Relaxed structures: Bi2RuFeO6

Biaxial strain was applied to Bi2RuFeO6 in the (0001) plane. Positive strain is tensile. The atoms and the rest of the lattice relaxed, so that the only stress is the imposed one.

Bi2RuFeO6 (R3), -1.2% biaxial strain in the (0001) plane, spin-polarized, relaxed in PBEsol (VASP):
{"group": "R3", "cell": {"a": 5.55, "c": 13.606}, "sites": [["Bi", "3a", 0, 0, 0.0062], ["Bi", "3a", 0, 0, 0.5099], ["Fe", "3a", 0, 0, 0.7768], ["O", "9b", 0.0167, 0.4302, 0.0433], ["O", "9b", 0.021, 0.5934, 0.5464], ["Ru", "3a", 0, 0, 0.2843]]}

Bi2RuFeO6 (R3), -2.4% biaxial strain in the (0001) plane, spin-polarized, relaxed in PBEsol (VASP):
{"group": "R3", "cell": {"a": 5.483, "c": 13.923}, "sites": [["Bi", "3a", 0, 0, 0.0037], ["Bi", "3a", 0, 0, 0.5081], ["Fe", "3a", 0, 0, 0.778], ["O", "9b", 0.0161, 0.4315, 0.044], ["O", "9b", 0.0191, 0.5904, 0.5462], ["Ru", "3a", 0, 0, 0.2858]]}

Bi2RuFeO6 (R3), -3.6% biaxial strain in the (0001) plane, spin-polarized, relaxed in PBEsol (VASP):
{"group": "R3", "cell": {"a": 5.416, "c": 14.229}, "sites": [["Bi", "3a", 0, 0, 0.4936], ["Bi", "3a", 0, 0, 0.9984], ["Fe", "3a", 0, 0, 0.2206], ["O", "9b", 0.0966, 0.7464, 0.7874], ["O", "9b", 0.0993, 0.3488, 0.2887], ["Ru", "3a", 0, 0, 0.7129]]}

Bi2RuFeO6 (R3), -3.6% biaxial strain in the (0001) plane, other dimensions held, spin-polarized, relaxed in PBEsol (VASP):
{"group": "R3", "cell": {"a": 5.416, "c": 13.291}, "sites": [["Bi", "3a", 0, 0, 0.4851], ["Bi", "3a", 0, 0, 0.986], ["Fe", "3a", 0, 0, 0.2218], ["O", "9b", 0.098, 0.3481, 0.2917], ["O", "9b", 0.0989, 0.7395, 0.7889], ["Ru", "3a", 0, 0, 0.7193]]}
